Crystal record: HfZrSe4I4 (P1)

HfZrSe4I4 was built from ZrSe2I2 (P-1) by replacing 50% of the Zr by Hf in an ordered pattern.

How was it computed?
Structure relaxed by HSE06+D3 in the program VASP. Relaxed separately: r2SCAN+D3(BJ) (VASP).

Computing times, on virtual CPUs of a shared Intel Xeon server
Method | k-points | One run
HSE06+D3 (VASP) | 2×2×2 | not given
r2SCAN+D3(BJ) (VASP) | 4×4×4 | not given
GLLB-SC (GPAW) | 4×4×4 | 6.5 min on 2 CPUs
DSH (VASP) | 2×2×2 | not given
One run is the wall time to compute the 10-atom cell from scratch, at fixed geometry with those k-points, plus any analysis of its bands, orbitals and charges, which differs between methods. One run of DSH (VASP) leaves out the run for its permittivity. Semilocal runs correct the energies, forces and stresses of HSE06+D3 (VASP) for a coarse k-mesh, and a single run's time leaves them out.

Spin-orbit coupling is left out of the properties listed below, though the crystal holds I. The formation energy's elemental references include the I2 molecule. HSE06+D3 (VASP): In tests on layered crystals, this functional mostly had a layer's own lattice within 1%, but put the layers 2 to 3% too far apart. The HSE06+D3 k-mesh is coarse, which can put its gap about 0.05 eV off.

Where are the atoms?
data_HfZrSe4I4
_symmetry_space_group_name_H-M 'P1'
_symmetry_Int_Tables_number 1
_cell_length_a 7.283
_cell_length_b 7.317
_cell_length_c 7.973
_cell_angle_alpha 66.23
_cell_angle_beta 67.97
_cell_angle_gamma 60.26
loop_
_atom_site_label
_atom_site_fract_x
_atom_site_fract_y
_atom_site_fract_z
Se1 0.0661 0.5905 0.7003
Se2 0.9349 0.4071 0.2998
Se3 0.2417 0.4642 0.1064
Se4 0.7601 0.5316 0.8937
Hf1 0.1335 0.2295 0.0012
Zr1 0.8658 0.7717 0.9987
I1 0.1778 0.9888 0.7616
I2 0.824 0.0131 0.2396
I3 0.4106 0.839 0.2381
I4 0.5854 0.1644 0.7606

What does the calculation predict?
Property | Method and value
Band gap (eV) | HSE06+D3 gives 1.98, r2SCAN+D3(BJ) gives 1.39
Formation energy (eV/atom) | r2SCAN+D3(BJ) gives −1.155
Volume per atom (Å³) | HSE06+D3 gives 32.93, r2SCAN+D3(BJ) gives 32.22

In HSE06+D3 the gap is indirect. BEEF-vdW in the program VASP disagrees on the volume per atom, giving 35.55 Å³.

What is known of its stability?
At 0 K, the machine-learned potential PET-OMat-S+D3(BJ) finds no imaginary vibration in a supercell of 80 atoms.